Relaxed structures: Hf2TiSe6

A uniaxial stress strained Hf2TiSe6 along [010]. Positive strain is tensile. Indices refer to the conventional cell of the ordered crystal (C2/m). On the hexagonal axes of the simpler crystal in which Ti and Hf aren't told apart, [010] is of the type <11-20>. The atoms and the rest of the lattice relaxed, so that the only stress is the imposed one.

Hf2TiSe6 (C2/m), -1% uniaxial strain along [010], relaxed in HSE06+D3 (VASP):
{"group": "C2/m", "cell": {"a": 14.121, "b": 3.639, "c": 8.937, "beta": 107.77}, "sites": [["Hf", "4i", 0.1658, 0.5, 0.3294], ["Se", "4i", 0.0256, 0, 0.2961], ["Se", "4i", 0.1316, 0.5, 0.0224], ["Se", "4i", 0.1935, 0.5, 0.6387], ["Ti", "2a", 0, 0, 0]]}

Hf2TiSe6 (C2/m), -1% uniaxial strain along [010], relaxed in rev-vdW-DF2 (VASP):
{"group": "C2/m", "cell": {"a": 13.844, "b": 3.633, "c": 8.819, "beta": 106.46}, "sites": [["Hf", "4i", 0.1655, 0.5, 0.329], ["Se", "4i", 0.022, 0, 0.3007], ["Se", "4i", 0.1359, 0.5, 0.0194], ["Se", "4i", 0.19, 0.5, 0.6423], ["Ti", "2a", 0, 0, 0]]}

Hf2TiSe6 (C2/m), -1% uniaxial strain along [010], relaxed in r2SCAN+D3(BJ) (VASP):
{"group": "C2/m", "cell": {"a": 13.896, "b": 3.648, "c": 8.859, "beta": 106.5}, "sites": [["Hf", "4i", 0.1657, 0.5, 0.3294], ["Se", "4i", 0.0242, 0, 0.2988], ["Se", "4i", 0.1341, 0.5, 0.0215], ["Se", "4i", 0.192, 0.5, 0.6404], ["Ti", "2a", 0, 0, 0]]}

Hf2TiSe6 (C2/m), -0.5% uniaxial strain along [010], relaxed in HSE06+D3 (VASP):
{"group": "C2/m", "cell": {"a": 14.102, "b": 3.657, "c": 8.94, "beta": 107.83}, "sites": [["Hf", "4i", 0.1659, 0.5, 0.3294], ["Se", "4i", 0.0258, 0, 0.2959], ["Se", "4i", 0.1315, 0.5, 0.0225], ["Se", "4i", 0.1936, 0.5, 0.6385], ["Ti", "2a", 0, 0, 0]]}

Hf2TiSe6 (C2/m), -0.5% uniaxial strain along [010], relaxed in rev-vdW-DF2 (VASP):
{"group": "C2/m", "cell": {"a": 13.817, "b": 3.652, "c": 8.818, "beta": 106.48}, "sites": [["Hf", "4i", 0.1655, 0.5, 0.3289], ["Se", "4i", 0.0221, 0, 0.3007], ["Se", "4i", 0.1358, 0.5, 0.0194], ["Se", "4i", 0.1901, 0.5, 0.6422], ["Ti", "2a", 0, 0, 0]]}

Hf2TiSe6 (C2/m), -0.5% uniaxial strain along [010], relaxed in r2SCAN+D3(BJ) (VASP):
{"group": "C2/m", "cell": {"a": 13.873, "b": 3.667, "c": 8.858, "beta": 106.53}, "sites": [["Hf", "4i", 0.1657, 0.5, 0.3294], ["Se", "4i", 0.0243, 0, 0.2987], ["Se", "4i", 0.134, 0.5, 0.0215], ["Se", "4i", 0.1921, 0.5, 0.6403], ["Ti", "2a", 0, 0, 0]]}

Hf2TiSe6 (C2/m), +0.5% uniaxial strain along [010], relaxed in HSE06+D3 (VASP):
{"group": "C2/m", "cell": {"a": 14.06, "b": 3.694, "c": 8.941, "beta": 107.91}, "sites": [["Hf", "4i", 0.166, 0.5, 0.3292], ["Se", "4i", 0.0261, 0, 0.2956], ["Se", "4i", 0.1314, 0.5, 0.0226], ["Se", "4i", 0.1937, 0.5, 0.6382], ["Ti", "2a", 0, 0, 0]]}

Hf2TiSe6 (C2/m), +0.5% uniaxial strain along [010], relaxed in rev-vdW-DF2 (VASP):
{"group": "C2/m", "cell": {"a": 13.767, "b": 3.688, "c": 8.815, "beta": 106.52}, "sites": [["Hf", "4i", 0.1655, 0.5, 0.3289], ["Se", "4i", 0.0224, 0, 0.3005], ["Se", "4i", 0.1356, 0.5, 0.0194], ["Se", "4i", 0.1903, 0.5, 0.6421], ["Ti", "2a", 0, 0, 0]]}

Hf2TiSe6 (C2/m), +0.5% uniaxial strain along [010], relaxed in r2SCAN+D3(BJ) (VASP):
{"group": "C2/m", "cell": {"a": 13.825, "b": 3.704, "c": 8.857, "beta": 106.6}, "sites": [["Hf", "4i", 0.1658, 0.5, 0.3293], ["Se", "4i", 0.0245, 0, 0.2985], ["Se", "4i", 0.1339, 0.5, 0.0216], ["Se", "4i", 0.1923, 0.5, 0.6401], ["Ti", "2a", 0, 0, 0]]}

Hf2TiSe6 (C2/m), +1% uniaxial strain along [010], relaxed in HSE06+D3 (VASP):
{"group": "C2/m", "cell": {"a": 14.041, "b": 3.713, "c": 8.943, "beta": 107.96}, "sites": [["Hf", "4i", 0.166, 0.5, 0.3292], ["Se", "4i", 0.0262, 0, 0.2955], ["Se", "4i", 0.1313, 0.5, 0.0227], ["Se", "4i", 0.1938, 0.5, 0.638], ["Ti", "2a", 0, 0, 0]]}

Hf2TiSe6 (C2/m), +1% uniaxial strain along [010], relaxed in rev-vdW-DF2 (VASP):
{"group": "C2/m", "cell": {"a": 13.741, "b": 3.707, "c": 8.814, "beta": 106.54}, "sites": [["Hf", "4i", 0.1655, 0.5, 0.3289], ["Se", "4i", 0.0225, 0, 0.3005], ["Se", "4i", 0.1355, 0.5, 0.0194], ["Se", "4i", 0.1903, 0.5, 0.6421], ["Ti", "2a", 0, 0, 0]]}

Hf2TiSe6 (C2/m), +1% uniaxial strain along [010], relaxed in r2SCAN+D3(BJ) (VASP):
{"group": "C2/m", "cell": {"a": 13.801, "b": 3.722, "c": 8.857, "beta": 106.64}, "sites": [["Hf", "4i", 0.1658, 0.5, 0.3292], ["Se", "4i", 0.0247, 0, 0.2984], ["Se", "4i", 0.1338, 0.5, 0.0217], ["Se", "4i", 0.1923, 0.5, 0.6399], ["Ti", "2a", 0, 0, 0]]}

Hf2TiSe6 (C2/m), +1% uniaxial strain along [010], other dimensions held, relaxed in HSE06+D3 (VASP):
{"group": "C2/m", "cell": {"a": 14.082, "b": 3.713, "c": 8.942, "beta": 107.88}, "sites": [["Hf", "4i", 0.166, 0.5, 0.3292], ["Se", "4i", 0.0266, 0, 0.2958], ["Se", "4i", 0.1309, 0.5, 0.0225], ["Se", "4i", 0.1942, 0.5, 0.6383], ["Ti", "2a", 0, 0, 0]]}

Hf2TiSe6 (C2/m), +1% uniaxial strain along [010], other dimensions held, relaxed in rev-vdW-DF2 (VASP):
{"group": "C2/m", "cell": {"a": 13.791, "b": 3.707, "c": 8.816, "beta": 106.49}, "sites": [["Hf", "4i", 0.1655, 0.5, 0.3289], ["Se", "4i", 0.023, 0, 0.3007], ["Se", "4i", 0.1351, 0.5, 0.0193], ["Se", "4i", 0.1908, 0.5, 0.6423], ["Ti", "2a", 0, 0, 0]]}

Hf2TiSe6 (C2/m), +1% uniaxial strain along [010], other dimensions held, relaxed in r2SCAN+D3(BJ) (VASP):
{"group": "C2/m", "cell": {"a": 13.848, "b": 3.722, "c": 8.857, "beta": 106.57}, "sites": [["Hf", "4i", 0.1658, 0.5, 0.3292], ["Se", "4i", 0.0251, 0, 0.2986], ["Se", "4i", 0.1334, 0.5, 0.0215], ["Se", "4i", 0.1928, 0.5, 0.6402], ["Ti", "2a", 0, 0, 0]]}
